Crystal record: SrZn3Ga (I4mm)

The starting structure is a calculated one from the Alexandria database (agm005725654).

How was it computed?
We optimised the atoms and lattice with plane-wave r2SCAN in our DFT code, keeping the symmetry. For comparison we relaxed it with PBEsol (our DFT code).

Computing times, on virtual CPUs of a shared AMD EPYC server
Method | k-points | One run
r2SCAN (our DFT code) | 8×8×8 | 44 s on 1 CPU
PBEsol (our DFT code) | 8×8×8 | 20 s on 1 CPU
r2SCAN+SOC (our DFT code) | 8×8×8 | 74 s on 1 CPU
r2SCAN-L (VASP) | 8×8×8 | not given
HSE06 (our DFT code) | 7×7×7 | 51 s on 4 CPUs
HISS+SOC (our DFT code) | 7×7×7 | 2.8 min on 12 CPUs
One run is the wall time to compute the 5-atom cell from scratch, at fixed geometry with those k-points, plus any analysis of its bands, orbitals and charges, which differs between methods.

The plasma energy is the unscreened one, from the bands' slopes on the Fermi surface, which was sampled on a fine grid of its own, and not on the k-mesh. It is not the plasmon's energy, which is shifted by transitions between bands. Among metals that have been measured, Drude fits to optical data mostly come within 10% of such values for simple and noble metals. They are up to about 40% lower for transition metals and their compounds, and lower still for strongly correlated ones. The mean over directions is a root mean square. The product ρλ of resistivity and mean free path follows from the Fermi surface alone, which was sampled on a fine grid of its own, and not on the k-mesh. It assumes one mean free path λ for all electrons, and gives neither ρ nor λ by itself. The smaller it is, the less resistivity a thin film's or wire's surfaces add. As a guide to real films it is rough: among metals that have been measured, fits to resistivity against thickness match it for some, and are larger for most, at times tenfold. The mean over directions is a harmonic one.

Where are the atoms?
The crystal is tetragonal (I4mm). Its primitive cell in extended XYZ format, in Å:
5
Lattice="-4.3481 0 0 0 4.3481 0 2.1741 -2.1741 -5.3089" pbc="T T T"
Zn -2.174 2.174 -1.28
Zn -2.174 0 -2.648
Zn 0 2.174 -2.648
Ga 0 0 -4.015
Sr -2.174 2.174 -5.302

What is known of its stability?
At 0 K, the machine-learned potential PET-OMat-S finds no imaginary vibration in a supercell of 40 atoms.

What does the calculation predict?
Method | Formation energy (eV/atom) | Volume per atom (Å³) | Drude plasma energy (mean over directions), in eV | Resistivity times mean free path, ρλ (mean over directions), in 10⁻¹⁶ Ω m²
r2SCAN | −0.330 | 20.07 | 5.86 | 12.1
PBEsol | −0.292 | 19.57 | 5.87 | 11.5

It has no band gap in r2SCAN. It has none in HSE06 or HISS+SOC either.